Relaxed structures: RuNi3Al4

Films of RuNi3Al4 with (110) faces were cut to different thicknesses. Each has the bulk's composition, and bare surfaces. The in-plane lattice was held at the bulk's, and all atoms relaxed.

RuNi3Al4 (P4/mmm), relaxed in r2SCAN+rVV10:
{"group": "P4/mmm", "cell": {"a": 2.949, "c": 11.136}, "sites": [["Al", "2h", 0.5, 0.5, 0.1224], ["Al", "2h", 0.5, 0.5, 0.372], ["Ni", "1a", 0, 0, 0], ["Ni", "2g", 0, 0, 0.2424], ["Ru", "1b", 0, 0, 0.5]]}

The (110) surface of RuNi3Al4 (P4/mmm), 4.2 Å film, relaxed in r2SCAN:
16
Lattice="11.1583 0 0 0 4.1801 0 0 0 15.0771" pbc="T T F"
Al 1.362 0 6.414
Al 9.796 0 6.414
Al 4.16 0 6.499
Al 6.998 0 6.499
Ru 5.579 2.09 6.472
Ni 0 2.09 6.631
Ni 2.677 2.09 6.625
Ni 8.481 2.09 6.625
Ni 0 0 8.446
Ni 2.677 0 8.453
Ni 8.481 0 8.453
Ru 5.579 0 8.605
Al 4.16 2.09 8.578
Al 6.998 2.09 8.578
Al 1.362 2.09 8.663
Al 9.796 2.09 8.663

The (110) surface of RuNi3Al4 (P4/mmm), 4.2 Å film, relaxed in PBEsol:
16
Lattice="11.2436 0 0 0 4.1574 0 0 0 15.0771" pbc="T T F"
Al 1.373 0 6.406
Al 9.87 0 6.406
Al 4.19 0 6.479
Al 7.053 0 6.479
Ru 5.622 2.079 6.488
Ni 0 2.079 6.639
Ni 2.703 2.079 6.636
Ni 8.541 2.079 6.636
Ni 0 0 8.438
Ni 2.703 0 8.441
Ni 8.541 0 8.441
Ru 5.622 0 8.589
Al 4.19 2.079 8.598
Al 7.053 2.079 8.598
Al 1.373 2.079 8.671
Al 9.87 2.079 8.671

The (110) surface of RuNi3Al4 (P4/mmm), 4.2 Å film, relaxed in r2SCAN+rVV10:
16
Lattice="11.1355 0 0 0 4.1709 0 0 0 15.0771" pbc="T T F"
Al 1.359 0 6.403
Al 9.777 0 6.403
Al 4.15 0 6.491
Al 6.985 0 6.491
Ru 5.568 2.085 6.477
Ni 0 2.085 6.64
Ni 2.67 2.085 6.634
Ni 8.465 2.085 6.634
Ni 0 0 8.437
Ni 2.67 0 8.443
Ni 8.465 0 8.443
Ru 5.568 0 8.601
Al 4.15 2.085 8.587
Al 6.985 2.085 8.587
Al 1.359 2.085 8.675
Al 9.777 2.085 8.675

The (110) surface of RuNi3Al4 (P4/mmm), 6.2 Å film, relaxed in r2SCAN:
24
Lattice="11.1583 0 0 0 4.1801 0 0 0 17.1543" pbc="T T F"
Al 1.37 0 6.441
Al 4.143 0 6.447
Al 7.015 0 6.447
Al 9.789 0 6.441
Ru 5.579 2.09 6.481
Ni 0 2.09 6.625
Ni 2.707 2.09 6.633
Ni 8.452 2.09 6.633
Ni 0 0 8.577
Ni 2.715 0 8.577
Ru 5.579 0 8.577
Ni 8.443 0 8.577
Al 1.378 2.09 8.577
Al 4.187 2.09 8.577
Al 6.971 2.09 8.577
Al 9.78 2.09 8.577
Ni 0 2.09 10.529
Ni 2.707 2.09 10.521
Ni 8.452 2.09 10.521
Al 1.37 0 10.714
Al 4.143 0 10.708
Al 7.015 0 10.708
Al 9.789 0 10.714
Ru 5.579 2.09 10.674

The (110) surface of RuNi3Al4 (P4/mmm), 6.2 Å film, relaxed in PBEsol:
24
Lattice="11.2436 0 0 0 4.1574 0 0 0 17.1543" pbc="T T F"
Al 1.381 0 6.445
Al 4.177 0 6.442
Al 7.066 0 6.442
Al 9.862 0 6.445
Ru 5.622 2.079 6.495
Ni 0 2.079 6.63
Ni 2.735 2.079 6.639
Ni 8.509 2.079 6.639
Ni 0 0 8.577
Ni 2.742 0 8.577
Ru 5.622 0 8.577
Ni 8.502 0 8.577
Al 1.388 2.079 8.577
Al 4.214 2.079 8.577
Al 7.029 2.079 8.577
Al 9.856 2.079 8.577
Ni 0 2.079 10.524
Ni 2.735 2.079 10.515
Ni 8.509 2.079 10.515
Al 1.381 0 10.709
Al 4.177 0 10.712
Al 7.066 0 10.712
Al 9.862 0 10.709
Ru 5.622 2.079 10.659

The (110) surface of RuNi3Al4 (P4/mmm), 6.2 Å film, relaxed in r2SCAN+rVV10:
24
Lattice="11.1355 0 0 0 4.1709 0 0 0 17.1543" pbc="T T F"
Al 1.367 0 6.439
Al 4.133 0 6.445
Al 7.002 0 6.445
Al 9.768 0 6.439
Ru 5.568 2.085 6.483
Ni 0 2.085 6.629
Ni 2.702 2.085 6.637
Ni 8.434 2.085 6.637
Ni 0 0 8.577
Ni 2.71 0 8.577
Ru 5.568 0 8.577
Ni 8.426 0 8.577
Al 1.375 2.085 8.577
Al 4.178 2.085 8.577
Al 6.958 2.085 8.577
Al 9.76 2.085 8.577
Ni 0 2.085 10.525
Ni 2.702 2.085 10.517
Ni 8.434 2.085 10.517
Al 1.367 0 10.716
Al 4.133 0 10.709
Al 7.002 0 10.709
Al 9.768 0 10.716
Ru 5.568 2.085 10.671

The (110) surface of RuNi3Al4 (P4/mmm), 8.3 Å film, relaxed in r2SCAN:
32
Lattice="11.1583 0 0 0 4.1801 0 0 0 19.2314" pbc="T T F"
Ru 5.579 2.09 6.434
Al 1.371 0 6.461
Al 4.131 0 6.454
Al 7.028 0 6.454
Al 9.787 0 6.461
Ni 0 2.09 6.622
Ni 2.69 2.09 6.602
Ni 8.468 2.09 6.602
Al 4.182 2.09 8.524
Al 6.977 2.09 8.524
Ni 0 0 8.617
Ni 2.72 0 8.632
Ru 5.579 0 8.583
Ni 8.438 0 8.632
Al 1.383 2.09 8.571
Al 9.775 2.09 8.571
Ni 0 2.09 10.614
Ni 2.72 2.09 10.599
Ru 5.579 2.09 10.648
Ni 8.438 2.09 10.599
Al 1.383 0 10.66
Al 4.182 0 10.707
Al 6.977 0 10.707
Al 9.775 0 10.66
Ni 0 0 12.609
Ni 2.69 0 12.629
Ni 8.468 0 12.629
Ru 5.579 0 12.798
Al 1.371 2.09 12.771
Al 4.131 2.09 12.778
Al 7.028 2.09 12.778
Al 9.787 2.09 12.771

The (110) surface of RuNi3Al4 (P4/mmm), 8.3 Å film, relaxed in PBEsol:
32
Lattice="11.2436 0 0 0 4.1574 0 0 0 19.2314" pbc="T T F"
Al 4.165 0 6.447
Al 7.079 0 6.447
Al 1.385 0 6.467
Al 9.859 0 6.467
Ru 5.622 2.079 6.456
Ni 0 2.079 6.636
Ni 2.718 2.079 6.617
Ni 8.526 2.079 6.617
Al 4.21 2.079 8.537
Al 7.034 2.079 8.537
Ni 0 0 8.618
Ni 2.749 0 8.629
Ru 5.622 0 8.585
Ni 8.495 0 8.629
Al 1.395 2.079 8.581
Al 9.849 2.079 8.581
Ni 0 2.079 10.613
Ni 2.749 2.079 10.603
Ru 5.622 2.079 10.646
Ni 8.495 2.079 10.603
Al 1.395 0 10.651
Al 4.21 0 10.694
Al 7.034 0 10.694
Al 9.849 0 10.651
Ni 0 0 12.596
Ni 2.718 0 12.615
Ni 8.526 0 12.615
Ru 5.622 0 12.776
Al 1.385 2.079 12.765
Al 4.165 2.079 12.784
Al 7.079 2.079 12.784
Al 9.859 2.079 12.765

The (110) surface of RuNi3Al4 (P4/mmm), 8.3 Å film, relaxed in r2SCAN+rVV10:
32
Lattice="11.1355 0 0 0 4.1709 0 0 0 19.2314" pbc="T T F"
Ru 5.568 2.085 6.439
Al 1.368 0 6.459
Al 4.121 0 6.452
Al 7.014 0 6.452
Al 9.767 0 6.459
Ni 0 2.085 6.63
Ni 2.685 2.085 6.61
Ni 8.451 2.085 6.61
Al 4.172 2.085 8.529
Al 6.963 2.085 8.529
Ni 0 0 8.615
Ni 2.715 0 8.63
Ru 5.568 0 8.583
Ni 8.421 0 8.63
Al 1.38 2.085 8.576
Al 9.755 2.085 8.576
Ni 0 2.085 10.617
Ni 2.715 2.085 10.601
Ru 5.568 2.085 10.648
Ni 8.421 2.085 10.601
Al 1.38 0 10.655
Al 4.172 0 10.703
Al 6.963 0 10.703
Al 9.755 0 10.655
Ni 0 0 12.602
Ni 2.685 0 12.621
Ni 8.451 0 12.621
Ru 5.568 0 12.793
Al 1.368 2.085 12.772
Al 4.121 2.085 12.779
Al 7.014 2.085 12.779
Al 9.767 2.085 12.772

The (110) surface of RuNi3Al4 (P4/mmm), 10.4 Å film, relaxed in r2SCAN:
40
Lattice="11.1583 0 0 0 4.1801 0 0 0 21.3086" pbc="T T F"
Al 1.361 0 6.437
Al 4.127 0 6.43
Al 7.031 0 6.43
Al 9.797 0 6.437
Ru 5.579 2.09 6.421
Ni 0 2.09 6.632
Ni 2.681 2.09 6.611
Ni 8.477 2.09 6.611
Al 4.18 2.09 8.524
Al 6.978 2.09 8.524
Ni 0 0 8.597
Ni 2.711 0 8.591
Ru 5.579 0 8.551
Ni 8.447 0 8.591
Al 1.377 2.09 8.595
Al 9.782 2.09 8.595
Al 1.379 0 10.654
Al 4.169 0 10.654
Al 6.99 0 10.654
Al 9.779 0 10.654
Ni 0 2.09 10.654
Ni 2.722 2.09 10.654
Ru 5.579 2.09 10.654
Ni 8.437 2.09 10.654
Ni 0 0 12.712
Ni 2.711 0 12.717
Ni 8.447 0 12.717
Al 1.377 2.09 12.713
Al 9.782 2.09 12.713
Ru 5.579 0 12.758
Al 4.18 2.09 12.784
Al 6.978 2.09 12.784
Ni 0 2.09 14.677
Ni 2.681 2.09 14.698
Ni 8.477 2.09 14.698
Al 1.361 0 14.872
Al 4.127 0 14.879
Al 7.031 0 14.879
Al 9.797 0 14.872
Ru 5.579 2.09 14.887

The (110) surface of RuNi3Al4 (P4/mmm), 10.4 Å film, relaxed in PBEsol:
40
Lattice="11.2436 0 0 0 4.1574 0 0 0 21.3086" pbc="T T F"
Al 1.373 0 6.448
Al 4.16 0 6.429
Al 7.083 0 6.429
Al 9.871 0 6.448
Ru 5.622 2.079 6.449
Ni 0 2.079 6.644
Ni 2.708 2.079 6.627
Ni 8.536 2.079 6.627
Al 4.207 2.079 8.539
Al 7.037 2.079 8.539
Ni 0 0 8.607
Ni 2.738 0 8.598
Ru 5.622 0 8.559
Ni 8.505 0 8.598
Al 1.387 2.079 8.605
Al 9.857 2.079 8.605
Al 1.39 0 10.654
Al 4.197 0 10.654
Al 7.047 0 10.654
Al 9.853 0 10.654
Ni 0 2.079 10.654
Ni 2.751 2.079 10.654
Ru 5.622 2.079 10.654
Ni 8.492 2.079 10.654
Ni 0 0 12.702
Ni 2.738 0 12.71
Ru 5.622 0 12.75
Ni 8.505 0 12.71
Al 1.387 2.079 12.703
Al 9.857 2.079 12.703
Al 4.207 2.079 12.77
Al 7.037 2.079 12.77
Ni 0 2.079 14.665
Ni 2.708 2.079 14.682
Ni 8.536 2.079 14.682
Al 1.373 0 14.861
Al 4.16 0 14.88
Al 7.083 0 14.88
Al 9.871 0 14.861
Ru 5.622 2.079 14.859

The (110) surface of RuNi3Al4 (P4/mmm), 10.4 Å film, relaxed in r2SCAN+rVV10:
40
Lattice="11.1355 0 0 0 4.1709 0 0 0 21.3086" pbc="T T F"
Al 1.358 0 6.437
Al 4.118 0 6.431
Al 7.017 0 6.431
Al 9.777 0 6.437
Ru 5.568 2.085 6.429
Ni 0 2.085 6.641
Ni 2.676 2.085 6.62
Ni 8.459 2.085 6.62
Al 4.17 2.085 8.53
Al 6.966 2.085 8.53
Ni 0 0 8.597
Ni 2.705 0 8.593
Ru 5.568 0 8.554
Ni 8.43 0 8.593
Al 1.374 2.085 8.601
Al 9.762 2.085 8.601
Al 1.376 0 10.654
Al 4.158 0 10.654
Al 6.977 0 10.654
Al 9.76 0 10.654
Ni 0 2.085 10.654
Ni 2.716 2.085 10.654
Ru 5.568 2.085 10.654
Ni 8.419 2.085 10.654
Ni 0 0 12.711
Ni 2.705 0 12.716
Ni 8.43 0 12.716
Al 1.374 2.085 12.708
Al 9.762 2.085 12.708
Ru 5.568 0 12.755
Al 4.17 2.085 12.779
Al 6.966 2.085 12.779
Ni 0 2.085 14.668
Ni 2.676 2.085 14.689
Ni 8.459 2.085 14.689
Al 1.358 0 14.872
Al 4.118 0 14.878
Al 7.017 0 14.878
Al 9.777 0 14.872
Ru 5.568 2.085 14.88
